Relaxed structures: Fe6CoPd3Ni2

The amount of Li in Fe6CoPd3Ni2 was varied, by putting it in place of one Pd atom (site 2 of 3) in cells of 48 and 24 atoms. In each cell the atoms and the lattice relaxed.

Li substituting for Pd (site 2 of 3) in Fe6CoPd3Ni2 (P4mm), 8.33% Li, spin-polarized, relaxed in PBEsol:
{"group": "I4mm", "cell": {"a": 5.202, "c": 42.555}, "sites": [["Co", "2a", 0, 0, 0.377], ["Co", "2a", 0, 0, 0.8777], ["Co", "4b", 0, 0.5, 0.3774], ["Fe", "8c", 0.2483, 0.2483, 0.4145], ["Fe", "8c", 0.2494, 0.2494, 0.8396], ["Fe", "8c", 0.2495, 0.2495, 0.6715], ["Fe", "8c", 0.2496, 0.2496, 0.9926], ["Fe", "8c", 0.2499, 0.2499, 0.2498], ["Fe", "8c", 0.25, 0.25, 0.582], ["Li", "2a", 0, 0, 0.5372], ["Ni", "2a", 0, 0, 0.2108], ["Ni", "2a", 0, 0, 0.454], ["Ni", "2a", 0, 0, 0.7109], ["Ni", "2a", 0, 0, 0.9529], ["Ni", "4b", 0, 0.5, 0.2108], ["Ni", "4b", 0, 0.5, 0.4532], ["Pd", "2a", 0, 0, 0.0373], ["Pd", "2a", 0, 0, 0.1269], ["Pd", "2a", 0, 0, 0.2948], ["Pd", "2a", 0, 0, 0.6264], ["Pd", "2a", 0, 0, 0.7946], ["Pd", "4b", 0, 0.5, 0.0373], ["Pd", "4b", 0, 0.5, 0.1266], ["Pd", "4b", 0, 0.5, 0.2947]]}

Li substituting for Pd (site 2 of 3) in Fe6CoPd3Ni2 (P4mm), 8.33% Li, spin-polarized, relaxed in r2SCAN:
{"group": "I4mm", "cell": {"a": 5.343, "c": 42.067}, "sites": [["Co", "2a", 0, 0, 0.377], ["Co", "2a", 0, 0, 0.8783], ["Co", "4b", 0, 0.5, 0.3777], ["Fe", "8c", 0.2472, 0.2472, 0.9915], ["Fe", "8c", 0.2472, 0.2472, 0.4137], ["Fe", "8c", 0.2478, 0.2478, 0.6718], ["Fe", "8c", 0.2488, 0.2488, 0.8407], ["Fe", "8c", 0.2492, 0.2492, 0.2505], ["Fe", "8c", 0.2494, 0.2494, 0.0818], ["Li", "2a", 0, 0, 0.5365], ["Ni", "2a", 0, 0, 0.211], ["Ni", "2a", 0, 0, 0.4532], ["Ni", "2a", 0, 0, 0.7115], ["Ni", "2a", 0, 0, 0.9502], ["Ni", "4b", 0, 0.5, 0.2112], ["Ni", "4b", 0, 0.5, 0.4513], ["Pd", "2a", 0, 0, 0.0368], ["Pd", "2a", 0, 0, 0.1275], ["Pd", "2a", 0, 0, 0.2962], ["Pd", "2a", 0, 0, 0.626], ["Pd", "2a", 0, 0, 0.7958], ["Pd", "4b", 0, 0.5, 0.0368], ["Pd", "4b", 0, 0.5, 0.1268], ["Pd", "4b", 0, 0.5, 0.296]]}

Li substituting for Pd (site 2 of 3) in Fe6CoPd3Ni2 (P4mm), 16.7% Li, spin-polarized, relaxed in PBEsol:
24
Lattice="-2.5793 2.5793 0 -2.5793 -2.5793 0 2.5793 0 21.4875" pbc="T T T"
Pd -1.29 -1.29 1.907
Pd -1.29 1.29 1.905
Fe -2.579 0 3.831
Fe 0 0 3.831
Co -1.29 -1.29 5.468
Co -1.29 1.29 5.47
Fe -2.579 0 7.085
Fe 0 0 7.085
Ni -1.29 -1.29 8.774
Ni -1.29 1.29 8.756
Fe -2.579 0 10.439
Fe 0 0 10.439
Li -1.29 -1.29 12.354
Pd -1.29 1.29 12.358
Fe -2.579 0 14.271
Fe 0 0 14.271
Pd -1.29 -1.29 16.186
Pd -1.29 1.29 16.171
Fe -2.579 0 18.106
Fe 0 0 18.106
Ni -1.29 -1.29 19.791
Ni -1.29 1.29 19.795
Fe -2.579 0 21.47
Fe 0 0 21.47

Li substituting for Pd (site 2 of 3) in Fe6CoPd3Ni2 (P4mm), 16.7% Li, spin-polarized, relaxed in r2SCAN:
24
Lattice="-2.6601 2.6601 0 -2.6601 -2.6601 0 2.6601 0 21.1225" pbc="T T T"
Fe -2.66 0 0.021
Fe 0 0 0.021
Pd -1.33 -1.33 1.941
Pd -1.33 1.33 1.938
Fe -2.66 0 3.834
Fe 0 0 3.834
Co -1.33 -1.33 5.399
Co -1.33 1.33 5.399
Fe -2.66 0 6.923
Fe 0 0 6.923
Ni -1.33 -1.33 8.543
Ni -1.33 1.33 8.511
Fe -2.66 0 10.204
Fe 0 0 10.204
Li -1.33 -1.33 12.112
Pd -1.33 1.33 12.117
Fe -2.66 0 14.01
Fe 0 0 14.01
Pd -1.33 -1.33 15.907
Pd -1.33 1.33 15.904
Fe -2.66 0 17.816
Fe 0 0 17.816
Ni -1.33 -1.33 19.483
Ni -1.33 1.33 19.48
